Crystal record: FeAu9Cu2 (P4/mmm)

This crystal was built from FePt9Cu2 (P4/mmm) by replacing Pt by Au.

How was it computed?
We optimised the atoms and lattice with plane-wave PBEsol in VASP, keeping the symmetry. We then ran r2SCAN (VASP) on the result. For comparison we relaxed it with the machine-learned potential PET-OMat-S.

Computing times, on virtual CPUs of a shared AMD EPYC server
Method | k-points | One run
PBEsol (VASP) | 8×8×3 | not given
r2SCAN (VASP) | 8×8×3 | not given
PET-OMat-S | n/a | under 1 s on 1 CPU
PBEsol+DMFT (w2dynamics) | 10×10×4 | 11 min on 16 CPUs
One run is the wall time to compute the 12-atom cell from scratch, at fixed geometry with those k-points, plus any analysis of its bands, orbitals and charges, which differs between methods. DMFT's k-points and times are for primitive cells, which can have fewer atoms, and one run covers its bands and all the iterations of its loop.

The density of states is a broadened average over interpolated bands, and can be 20% or more from the value at the Fermi level itself. The spins were started parallel, and another order may lie lower.

Where are the atoms?
The crystal is tetragonal (P4/mmm). Its primitive cell in extended XYZ format, in Å:
12
Lattice="3.9846 0 0 0 3.9846 0 0 0 11.9192" pbc="T T T"
Fe 0 0 0
Cu 0 0 3.991
Cu 0 0 7.928
Au 1.992 1.992 0
Au 0 1.992 5.96
Au 1.992 0 5.96
Au 1.992 1.992 3.979
Au 1.992 1.992 7.94
Au 0 1.992 1.995
Au 0 1.992 9.924
Au 1.992 0 1.995
Au 1.992 0 9.924

What does the calculation predict?
Property | Method and value
Formation energy (eV/atom) | PBEsol gives 0.042, PET-OMat-S gives 0.026
Spin moment per atom (μB) | PBEsol gives 0.26, r2SCAN gives 0.27
Volume per atom (Å³) | PBEsol gives 15.77, PET-OMat-S gives 16.59
Bulk modulus (GPa) | PET-OMat-S gives 137
Density of states within 0.4 eV of E_F (states/eV per atom) | PBEsol gives 0.56, r2SCAN gives 0.40

It has no band gap in PBEsol, and the states at the Fermi level are mainly Fe d and Au d. Dynamical mean-field theory (PBEsol+DMFT in w2dynamics; U = 6.6 eV and J = 0.82 eV on Fe d) describes the paramagnet at 600 K. Such results depend on U and J. The paramagnet is a bad metal, in which d electrons of Fe scatter too strongly to form quasiparticles, so it has no mass enhancement. It has unscreened d moments of up to 2.8 μB.

What is known of its stability?
At 0 K, PET-OMat-S finds no imaginary vibration in a supercell of 48 atoms. In PBEsol it is unstable against its elements.